Relaxed structures: AgBC4N4

In AgBC4N4, one Ag atom in 4 was replaced by Al or Co. All runs used one cell of 40 atoms, in which the atoms and the lattice relaxed.

Al substituting for Ag in AgBC4N4 (P-43m), 1 in 4, spin-polarized, relaxed in r2SCAN:
{"group": "I-43m", "cell": {"a": 11.24}, "sites": [["Ag", "6b", 0, 0, 0.5], ["Al", "2a", 0, 0, 0], ["B", "8c", 0.235, 0.235, 0.765], ["C", "8c", 0.1544, 0.1544, 0.8456], ["C", "24g", 0.1568, 0.3183, 0.6817], ["N", "8c", 0.094, 0.094, 0.906], ["N", "24g", 0.1034, 0.3801, 0.6199]]}

Al substituting for Ag in AgBC4N4 (P-43m), 1 in 4, spin-polarized, relaxed in PBEsol:
{"group": "I-43m", "cell": {"a": 11.169}, "sites": [["Ag", "6b", 0, 0, 0.5], ["Al", "2a", 0, 0, 0], ["B", "8c", 0.2371, 0.2371, 0.7629], ["C", "8c", 0.156, 0.156, 0.844], ["C", "24g", 0.1585, 0.3206, 0.6794], ["N", "8c", 0.0949, 0.0949, 0.9051], ["N", "24g", 0.1043, 0.3832, 0.6168]]}

Al substituting for Ag in AgBC4N4 (P-43m), 1 in 4, spin-polarized, relaxed in r2SCAN+rVV10:
{"group": "I-43m", "cell": {"a": 11.198}, "sites": [["Ag", "6b", 0, 0, 0.5], ["Al", "2a", 0, 0, 0], ["B", "8c", 0.2355, 0.2355, 0.7645], ["C", "8c", 0.1547, 0.1547, 0.8453], ["C", "24g", 0.1571, 0.3189, 0.6811], ["N", "8c", 0.0941, 0.0941, 0.9059], ["N", "24g", 0.1033, 0.3809, 0.6191]]}

Co substituting for Ag in AgBC4N4 (P-43m), 1 in 4, spin-polarized, relaxed in r2SCAN:
{"group": "I-43m", "cell": {"a": 11.284}, "sites": [["Ag", "6b", 0, 0, 0.5], ["B", "8c", 0.2378, 0.2378, 0.7622], ["C", "8c", 0.157, 0.157, 0.843], ["C", "24g", 0.1592, 0.3201, 0.6799], ["Co", "2a", 0, 0, 0], ["N", "8c", 0.0978, 0.0978, 0.9022], ["N", "24g", 0.1054, 0.3814, 0.6186]]}

Co substituting for Ag in AgBC4N4 (P-43m), 1 in 4, spin-polarized, relaxed in PBEsol:
{"group": "I-43m", "cell": {"a": 11.189}, "sites": [["Ag", "6b", 0, 0, 0.5], ["B", "8c", 0.2385, 0.2385, 0.7615], ["C", "8c", 0.1571, 0.1571, 0.8429], ["C", "24g", 0.1596, 0.3215, 0.6785], ["Co", "2a", 0, 0, 0], ["N", "8c", 0.097, 0.097, 0.903], ["N", "24g", 0.1054, 0.3838, 0.6162]]}

Co substituting for Ag in AgBC4N4 (P-43m), 1 in 4, spin-polarized, relaxed in r2SCAN+rVV10:
{"group": "I-43m", "cell": {"a": 11.237}, "sites": [["Ag", "6b", 0, 0, 0.5], ["B", "8c", 0.2381, 0.2381, 0.7619], ["C", "8c", 0.1571, 0.1571, 0.8429], ["C", "24g", 0.1593, 0.3206, 0.6794], ["Co", "2a", 0, 0, 0], ["N", "8c", 0.0977, 0.0977, 0.9023], ["N", "24g", 0.1052, 0.3821, 0.6179]]}
